Tetragonal MnRuSe2 from first principles

The starting structure is a calculated one from the Alexandria database (agm003183122).

How was it computed?
VASP relaxed the cell in rev-vdW-DF2, with PBE PAW potentials (Mn_pv, Se, Ru_pv), a 500 eV cutoff, Gaussian smearing of 0.1 eV. A copy was also relaxed with LDA (GPAW).

Computing times, on virtual CPUs of a shared Intel Xeon server
Method | k-points | One run
rev-vdW-DF2 (VASP) | 11×11×7 | not given
LDA (GPAW) | 11×11×7 | 3.1 min on 4 CPUs
MS0 (VASP) | 11×11×7 | not given
r2SCAN+rVV10 (VASP) | 11×11×7 | not given
PBEsol+DMFT (w2dynamics) | 14×14×10 | not given
One run is the wall time to compute the 4-atom cell from scratch, at fixed geometry with those k-points, plus any analysis of its bands, orbitals and charges, which differs between methods. DMFT's k-points and times are for primitive cells, which can have fewer atoms, and one run covers its bands and all the iterations of its loop.

The formation energy's elemental references include antiferromagnetic fcc Mn. The anisotropy is the energy with the spins across an axis, as a mean over such directions, less that with them along it. Here that axis is the crystal's main axis of symmetry. It is the spin-orbit part alone, with no dipolar or shape energy, for a perfectly ordered crystal at 0 K, from the magnetic force theorem on a finer k-mesh than the one listed (in the first method, 17×17×12). In tests on 17 metals, PBEsol gave the measured sign for 16, but came within a factor of two for only 10. A semiconductor whose gap it closes can get the wrong sign, as MnTe did. Bulk MnRuSe2 was computed with parallel spins. At its relaxed geometry under rev-vdW-DF2, the lower of two antiparallel starts ends within 15 meV per magnetic atom, so the true order is left open.

Where are the atoms?
The crystal is tetragonal (P-4m2). Its primitive cell in POSCAR format:
MnRuSe2
1.0
3.7631 0 0
0 3.7631 0
0 0 5.6272
Mn Se Ru
1 2 1
Direct
0 0 0
0 0.5 0.2751
0.5 0 0.7249
0.5 0.5 0

What does the calculation predict?
Method | Formation energy (eV/atom) | Spin moment per atom (μB) | Volume per atom (Å³) | Magnetocrystalline anisotropy (positive for an easy axis), in meV/atom
rev-vdW-DF2 | −0.220 | 0.52 | 19.92 | −0.010
LDA | −0.187 | 0.45 | 18.80 | 0.018

It has no band gap in rev-vdW-DF2, and the states at the Fermi level are mainly Mn d and Ru d. The hybrid HSE06+D3(BJ) in the program VASP has no result, as it failed a test of convergence. Dynamical mean-field theory (PBEsol+DMFT in w2dynamics; U = 6 eV and J = 0.76 eV on Mn d; U = 4.7 eV and J = 0.62 eV on Ru d; a static U of 3 eV on Se p) describes the paramagnet at 600 K. Such results depend on U and J, and some true Mott insulators stay metals. The paramagnet is a bad metal, in which d electrons of Mn scatter too strongly to form quasiparticles, so it has no mass enhancement. It has unscreened d moments of up to 2.6 μB.